Crystal record: BaCaTiNbO6 (Pmmm)

BaCaTiNbO6 was modelled from Sr2TiNbO6 (P4/mmm; itself made from SrTiO3 by substitution) by replacing Sr by Ba, then replacing 50% of the Ba by Ca in an ordered pattern.

PBEsol: plane-wave DFT (Quantum ESPRESSO), gave the structure
MACE-MPA-0: machine-learned potential, relaxed for itself

Computing times, on virtual CPUs of a shared server
Method | k-points | One run
PBEsol (Quantum ESPRESSO) | 6×6×8 | 98 s on 6 CPUs
MACE-MPA-0 | n/a | under 1 s on 1 CPU
One run is the wall time to compute the 10-atom cell from scratch, at fixed geometry with those k-points, plus any analysis of its bands, orbitals and charges, which differs between methods.

A machine-learned potential finds that this structure, once disturbed, distorts and gains at least 5 meV per atom. The density of states is a broadened average over interpolated bands, and can be 20% or more from the value at the Fermi level itself.

Orthorhombic, Pmmm (No. 47), with a = 3.978 Å, b = 5.608 Å, c = 5.629 Å
O 4v (1/2, 0.257, 0.245), 1g (0, 1/2, 1/2), 1a (0, 0, 0)
Ti 1h (1/2, 1/2, 1/2)
Ca 1e (0, 1/2, 0)
Ba 1c (0, 0, 1/2)
Nb 1b (1/2, 0, 0)

Property | Method and value
Formation energy (eV/atom) | PBEsol gives −3.065, MACE-MPA-0 gives −3.038
Volume per atom (Å³) | PBEsol gives 12.56, MACE-MPA-0 gives 13.12
Density of states within 0.4 eV of E_F (states/eV per atom) | PBEsol gives 0.21

It has no band gap in PBEsol, and the states at the Fermi level are mainly Nb d and Ti d.

At 0 K, MACE-MPA-0 finds it unstable, with imaginary vibration at the zone centre (down to 122i cm⁻¹).